Computed properties of LiScCu2O4 (P4/mmm)

LiScCu2O4 was derived from NaScFe2O4 (P4/mmm; itself made from SrFeO2 by substitution) by replacing Na by Li, then replacing Fe by Cu.

Structure relaxed by PBE in the program VASP. Relaxed separately: the machine-learned potential SevenNet-l3i5.

Computing times, on virtual CPUs of a shared server
Method | k-points | One run
PBE (VASP) | 9×9×6 | not given
r2SCAN (GPAW) | 9×9×6 | 4.3 min on 4 CPUs
HSE03 (VASP) | 5×5×3 | not given
SevenNet-l3i5 | n/a | 1.1 s on 1 CPU
One run is the wall time to compute the 8-atom cell from scratch, at fixed geometry with those k-points, plus any analysis of its bands, orbitals and charges, which differs between methods.

A machine-learned potential finds that this structure, once disturbed, distorts and gains at least 85 meV per atom. The density of states is a broadened average over interpolated bands, and can be 20% or more from the value at the Fermi level itself.

The crystal is tetragonal, P4/mmm (No. 123), with a = 3.770 Å, c = 5.929 Å. Its sites are O 4i (0, 1/2, 0.227); Li 1d (1/2, 1/2, 1/2); Sc 1c (1/2, 1/2, 0); Cu 2g (0, 0, 0.269).

Formation energy (eV/atom): PBE gives −1.605
Volume per atom (Å³): PBE gives 10.53, SevenNet-l3i5 gives 10.39
Density of states at E_F (states/eV per atom): PBE gives 0.21

It has no band gap in PBE, and the states at the Fermi level are mainly Cu d and O p.

At 0 K, SevenNet-l3i5 finds it unstable against strain.